Relaxed structures: MoCo3Si4

In MoCo3Si4, one Si atom in 16 (next to 6 Co, 1 Mo and 6 Si) was replaced by Al or Ga. All runs used one cell of 32 atoms, in which the atoms and the lattice relaxed.

Al substituting for Si (next to 6 Co, 1 Mo and 6 Si) in MoCo3Si4 (R3), 1 in 16, relaxed in r2SCAN:
{"group": "R3", "cell": {"a": 12.728, "c": 8.077}, "sites": [["Al", "3a", 0, 0, 0.8353], ["Co", "9b", 0.0489, 0.7084, 0.9552], ["Co", "9b", 0.0507, 0.2095, 0.9579], ["Co", "9b", 0.1285, 0.0086, 0.6136], ["Co", "9b", 0.1576, 0.4494, 0.9538], ["Mo", "3a", 0, 0, 0.1444], ["Mo", "9b", 0.1674, 0.8325, 0.468], ["Si", "9b", 0.0187, 0.889, 0.3896], ["Si", "9b", 0.0188, 0.3909, 0.3908], ["Si", "9b", 0.0389, 0.8163, 0.7223], ["Si", "9b", 0.1666, 0.8322, 0.1679], ["Si", "9b", 0.1874, 0.7226, 0.721]]}

Al substituting for Si (next to 6 Co, 1 Mo and 6 Si) in MoCo3Si4 (R3), 1 in 16, relaxed in PBEsol:
{"group": "R3", "cell": {"a": 12.715, "c": 8.054}, "sites": [["Al", "3a", 0, 0, 0.8349], ["Co", "9b", 0.0487, 0.7074, 0.955], ["Co", "9b", 0.0505, 0.2086, 0.9578], ["Co", "9b", 0.1299, 0.0096, 0.6134], ["Co", "9b", 0.1569, 0.4499, 0.9538], ["Mo", "3a", 0, 0, 0.1451], ["Mo", "9b", 0.1674, 0.8325, 0.469], ["Si", "9b", 0.0184, 0.8883, 0.3896], ["Si", "9b", 0.0185, 0.3902, 0.3906], ["Si", "9b", 0.0386, 0.8165, 0.7217], ["Si", "9b", 0.1667, 0.8324, 0.1681], ["Si", "9b", 0.187, 0.722, 0.7211]]}

Ga substituting for Si (next to 6 Co, 1 Mo and 6 Si) in MoCo3Si4 (R3), 1 in 16, relaxed in r2SCAN:
{"group": "R3", "cell": {"a": 12.743, "c": 8.076}, "sites": [["Co", "9b", 0.0496, 0.7089, 0.9548], ["Co", "9b", 0.0499, 0.2102, 0.9593], ["Co", "9b", 0.1285, 0.0082, 0.6126], ["Co", "9b", 0.1576, 0.4498, 0.9544], ["Ga", "3a", 0, 0, 0.8339], ["Mo", "3a", 0, 0, 0.1421], ["Mo", "9b", 0.1671, 0.8325, 0.468], ["Si", "9b", 0.0187, 0.8891, 0.3886], ["Si", "9b", 0.0196, 0.3914, 0.3911], ["Si", "9b", 0.0387, 0.8152, 0.7216], ["Si", "9b", 0.167, 0.8323, 0.1681], ["Si", "9b", 0.1865, 0.7229, 0.7227]]}

Ga substituting for Si (next to 6 Co, 1 Mo and 6 Si) in MoCo3Si4 (R3), 1 in 16, relaxed in PBEsol:
{"group": "R3", "cell": {"a": 12.73, "c": 8.05}, "sites": [["Co", "9b", 0.0493, 0.7077, 0.9547], ["Co", "9b", 0.0498, 0.2091, 0.9588], ["Co", "9b", 0.1299, 0.0092, 0.6129], ["Co", "9b", 0.1569, 0.4502, 0.9543], ["Ga", "3a", 0, 0, 0.8337], ["Mo", "3a", 0, 0, 0.143], ["Mo", "9b", 0.1671, 0.8326, 0.469], ["Si", "9b", 0.0183, 0.8885, 0.3888], ["Si", "9b", 0.0191, 0.3906, 0.3908], ["Si", "9b", 0.0383, 0.8156, 0.7213], ["Si", "9b", 0.1669, 0.8325, 0.1682], ["Si", "9b", 0.1862, 0.7223, 0.7223]]}
